Relaxed structures: Mg3Ir3ZnGa2

In Mg3Ir3ZnGa2, one Ir atom in 9 was replaced by Ag or Pt. All runs used one cell of 27 atoms, in which the atoms and the lattice relaxed.

Mg3Ir3ZnGa2 (P-62m), relaxed in r2SCAN (VASP):
{"group": "P-62m", "cell": {"a": 7.289, "c": 2.878}, "sites": [["Ga", "2c", "1/3", "2/3", 0], ["Ir", "3g", 0, 0.368, 0.5], ["Mg", "3f", 0, 0.7038, 0], ["Zn", "1b", 0, 0, 0.5]]}

Mg3Ir3ZnGa2 (P-62m), relaxed in PBEsol (VASP):
{"group": "P-62m", "cell": {"a": 7.287, "c": 2.861}, "sites": [["Ga", "2c", "1/3", "2/3", 0], ["Ir", "3g", 0, 0.6315, 0.5], ["Mg", "3f", 0, 0.2963, 0], ["Zn", "1b", 0, 0, 0.5]]}

Ag substituting for Ir in Mg3Ir3ZnGa2 (P-62m), 1 in 9, relaxed in r2SCAN (VASP):
{"group": "Amm2", "cell": {"a": 8.639, "b": 12.742, "c": 7.331}, "sites": [["Ag", "2b", 0.5, 0, 0.643], ["Ga", "4d", 0, 0.1674, 0.4968], ["Ga", "8f", 0.3234, 0.1709, 0.4969], ["Ir", "4c", 0.1695, 0, 0.6269], ["Ir", "4e", 0.5, 0.1858, 0.192], ["Ir", "8f", 0.1655, 0.1837, 0.1807], ["Mg", "2a", 0, 0, 0.2946], ["Mg", "4c", 0.328, 0, 0.2986], ["Mg", "4d", 0, 0.1482, 0.8484], ["Mg", "8f", 0.3319, 0.1479, 0.8537], ["Zn", "2b", 0.5, 0, 0.017], ["Zn", "4c", 0.1663, 0, 0.9974]]}

Ag substituting for Ir in Mg3Ir3ZnGa2 (P-62m), 1 in 9, relaxed in PBEsol (VASP):
{"group": "Amm2", "cell": {"a": 8.581, "b": 12.732, "c": 7.329}, "sites": [["Ag", "2b", 0.5, 0, 0.642], ["Ga", "4d", 0, 0.1674, 0.4971], ["Ga", "8f", 0.3246, 0.171, 0.497], ["Ir", "4c", 0.1692, 0, 0.6269], ["Ir", "4e", 0.5, 0.186, 0.1906], ["Ir", "8f", 0.1656, 0.1839, 0.1814], ["Mg", "2a", 0, 0, 0.2949], ["Mg", "4c", 0.3286, 0, 0.299], ["Mg", "4d", 0, 0.148, 0.8487], ["Mg", "8f", 0.3319, 0.1478, 0.8532], ["Zn", "2b", 0.5, 0, 0.0161], ["Zn", "4c", 0.1666, 0, 0.9982]]}

Pt substituting for Ir in Mg3Ir3ZnGa2 (P-62m), 1 in 9, relaxed in r2SCAN (VASP):
{"group": "Amm2", "cell": {"a": 8.617, "b": 12.681, "c": 7.308}, "sites": [["Ga", "4d", 0, 0.1675, 0.4987], ["Ga", "8f", 0.3297, 0.1699, 0.4975], ["Ir", "4c", 0.1675, 0, 0.6299], ["Ir", "4e", 0.5, 0.1848, 0.1856], ["Ir", "8f", 0.1663, 0.1841, 0.183], ["Mg", "2a", 0, 0, 0.2971], ["Mg", "4c", 0.3318, 0, 0.3003], ["Mg", "4d", 0, 0.1476, 0.8506], ["Mg", "8f", 0.3332, 0.1466, 0.8505], ["Pt", "2b", 0.5, 0, 0.6366], ["Zn", "2b", 0.5, 0, 0.0095], ["Zn", "4c", 0.1667, 0, 0.0014]]}

Pt substituting for Ir in Mg3Ir3ZnGa2 (P-62m), 1 in 9, relaxed in PBEsol (VASP):
{"group": "Amm2", "cell": {"a": 8.565, "b": 12.674, "c": 7.306}, "sites": [["Ga", "4d", 0, 0.1674, 0.499], ["Ga", "8f", 0.33, 0.1697, 0.4976], ["Ir", "4c", 0.1673, 0, 0.6295], ["Ir", "4e", 0.5, 0.185, 0.1857], ["Ir", "8f", 0.1663, 0.1844, 0.1833], ["Mg", "2a", 0, 0, 0.2968], ["Mg", "4c", 0.332, 0, 0.3001], ["Mg", "4d", 0, 0.1477, 0.8508], ["Mg", "8f", 0.3332, 0.1468, 0.8505], ["Pt", "2b", 0.5, 0, 0.6357], ["Zn", "2b", 0.5, 0, 0.0088], ["Zn", "4c", 0.1669, 0, 0.0013]]}
